Relaxed structures: Hf4CN2

Biaxial strain was applied to Hf4CN2 in the (001) plane. Positive strain is tensile. Indices refer to the conventional cell of the ordered crystal (Cmme). On the tetragonal axes of the simpler crystal in which C and N aren't told apart, (001) is of the type {110}. The atoms and the rest of the lattice relaxed, so that the only stress is the imposed one.

Hf4CN2 (Cmme), -1.6% biaxial strain in the (001) plane, relaxed in PBEsol (VASP):
{"group": "Cmme", "cell": {"a": 6.287, "b": 8.948, "c": 6.472}, "sites": [["C", "4a", 0.25, 0, 0], ["Hf", "4e", 0.25, 0.25, 0], ["Hf", "4f", 0.25, 0.25, 0.5], ["Hf", "8m", 0, 0.0102, 0.2487], ["N", "4b", 0.25, 0, 0.5], ["N", "4g", 0, 0.25, 0.252]]}

Hf4CN2 (Cmme), -0.8% biaxial strain in the (001) plane, relaxed in PBEsol (VASP):
{"group": "Cmme", "cell": {"a": 6.338, "b": 9.021, "c": 6.43}, "sites": [["C", "4a", 0.25, 0, 0], ["Hf", "4e", 0.25, 0.25, 0], ["Hf", "4f", 0.25, 0.25, 0.5], ["Hf", "8m", 0, 0.0109, 0.2488], ["N", "4b", 0.25, 0, 0.5], ["N", "4g", 0, 0.25, 0.252]]}

Hf4CN2 (Cmme), +0.8% biaxial strain in the (001) plane, relaxed in PBEsol (VASP):
{"group": "Cmme", "cell": {"a": 6.44, "b": 9.166, "c": 6.346}, "sites": [["C", "4a", 0.25, 0, 0], ["Hf", "4e", 0.25, 0.25, 0], ["Hf", "4f", 0.25, 0.25, 0.5], ["Hf", "8m", 0, 0.0124, 0.249], ["N", "4b", 0.25, 0, 0.5], ["N", "4g", 0, 0.25, 0.2522]]}

Hf4CN2 (Cmme), +1.6% biaxial strain in the (001) plane, relaxed in PBEsol (VASP):
{"group": "Cmme", "cell": {"a": 6.492, "b": 9.239, "c": 6.304}, "sites": [["C", "4b", 0.25, 0, 0.5], ["Hf", "4e", 0.25, 0.25, 0], ["Hf", "4f", 0.25, 0.25, 0.5], ["Hf", "8m", 0, 0.0133, 0.2509], ["N", "4a", 0.25, 0, 0], ["N", "4g", 0, 0.25, 0.2477]]}

Hf4CN2 (Cmme), +1.6% biaxial strain in the (001) plane, other dimensions held, relaxed in PBEsol (VASP):
{"group": "Cmme", "cell": {"a": 6.492, "b": 9.239, "c": 6.388}, "sites": [["C", "4b", 0.25, 0, 0.5], ["Hf", "4e", 0.25, 0.25, 0], ["Hf", "4f", 0.25, 0.25, 0.5], ["Hf", "8m", 0, 0.0133, 0.2513], ["N", "4a", 0.25, 0, 0], ["N", "4g", 0, 0.25, 0.2476]]}
